Relaxed structures: In2SeS

In a sheet of In2SeS, one Se atom in 8 was replaced by As or Sb. All runs used one cell of 32 atoms, in which the atoms and the in-plane lattice relaxed.

As substituting for Se in a sheet of In2SeS, 1 in 8, spin-polarized, relaxed in PBEsol:
32
Lattice="-6.8277 7.8891 0 -6.8277 -7.8891 0 0 0 18.3968" pbc="T T F"
Se -6.878 -3.938 6.473
Se -0.043 0 6.464
Se -6.878 3.938 6.473
Se -6.886 0 6.631
S -10.305 -1.977 6.675
S -3.46 -1.974 6.668
S -10.305 1.977 6.675
S -3.46 1.974 6.668
In -8.019 -5.919 7.782
In -4.597 -3.937 7.803
In -8.065 -2.023 7.842
In -11.423 0 7.805
In -4.536 0 7.837
In -8.065 2.023 7.842
In -4.597 3.937 7.803
In -8.019 5.919 7.782
In -8.006 -5.92 10.552
In -4.605 -3.922 10.577
In -8.061 -2 10.645
In -11.422 0 10.582
In -4.554 0 10.647
In -8.061 2 10.645
In -4.605 3.922 10.577
In -8.006 5.92 10.552
S -10.345 -1.993 11.71
S -3.415 -1.994 11.703
S -10.345 1.993 11.71
S -3.415 1.994 11.703
As -6.882 0 11.769
Se -6.877 -3.981 11.904
Se -0.056 0 11.883
Se -6.877 3.981 11.904

Sb substituting for Se in a sheet of In2SeS, 1 in 8, spin-polarized, relaxed in PBEsol:
32
Lattice="-6.8594 7.9269 0 -6.8594 -7.9269 0 0 0 18.3968" pbc="T T F"
Se -0.034 0 6.445
Se -6.913 -3.946 6.468
Se -6.913 3.946 6.468
S -10.352 -1.988 6.68
S -3.478 -1.976 6.667
Se -6.919 0 6.674
S -10.352 1.988 6.68
S -3.478 1.976 6.667
In -8.051 -5.949 7.753
In -4.62 -3.95 7.788
In -11.476 0 7.793
In -4.548 0 7.848
In -4.62 3.95 7.788
In -8.051 5.949 7.753
In -8.11 -2.042 7.854
In -8.11 2.042 7.854
In -8.019 -5.954 10.52
In -8.019 5.954 10.52
In -4.639 -3.923 10.561
In -11.481 0 10.571
In -4.639 3.923 10.561
In -8.142 -2.06 10.657
In -4.506 0 10.662
In -8.142 2.06 10.657
S -10.437 -2.02 11.695
S -3.389 -2.025 11.682
S -10.437 2.02 11.695
S -3.389 2.025 11.682
Se -6.907 -4.028 11.892
Se -0.058 0 11.86
Se -6.907 4.028 11.892
Sb -6.915 0 11.999
